Relaxed structures: TiTaW

A uniaxial stress strained TiTaW along [001]. Positive strain is tensile. The atoms and the rest of the lattice relaxed, so that the only stress is the imposed one.

TiTaW (Imma), -1.2% uniaxial strain along [001], relaxed in PBEsol:
{"group": "Imma", "cell": {"a": 5.167, "b": 5.293, "c": 7.275}, "sites": [["Ta", "4e", 0, 0.25, 0.8754], ["Ti", "4b", 0, 0, 0.5], ["W", "4c", 0.25, 0.25, 0.25]]}

TiTaW (Imma), -2.4% uniaxial strain along [001], relaxed in PBEsol:
{"group": "Imma", "cell": {"a": 5.188, "b": 5.318, "c": 7.187}, "sites": [["Ta", "4e", 0, 0.25, 0.8755], ["Ti", "4b", 0, 0, 0.5], ["W", "4c", 0.25, 0.25, 0.25]]}

TiTaW (Imma), -3.6% uniaxial strain along [001], relaxed in PBEsol:
{"group": "Imma", "cell": {"a": 5.212, "b": 5.343, "c": 7.098}, "sites": [["Ta", "4e", 0, 0.25, 0.8756], ["Ti", "4b", 0, 0, 0.5], ["W", "4c", 0.25, 0.25, 0.25]]}

TiTaW (Imma), -3.6% uniaxial strain along [001], other dimensions held, relaxed in PBEsol:
{"group": "Imma", "cell": {"a": 5.148, "b": 5.267, "c": 7.098}, "sites": [["Ta", "4e", 0, 0.25, 0.8753], ["Ti", "4b", 0, 0, 0.5], ["W", "4c", 0.25, 0.25, 0.25]]}
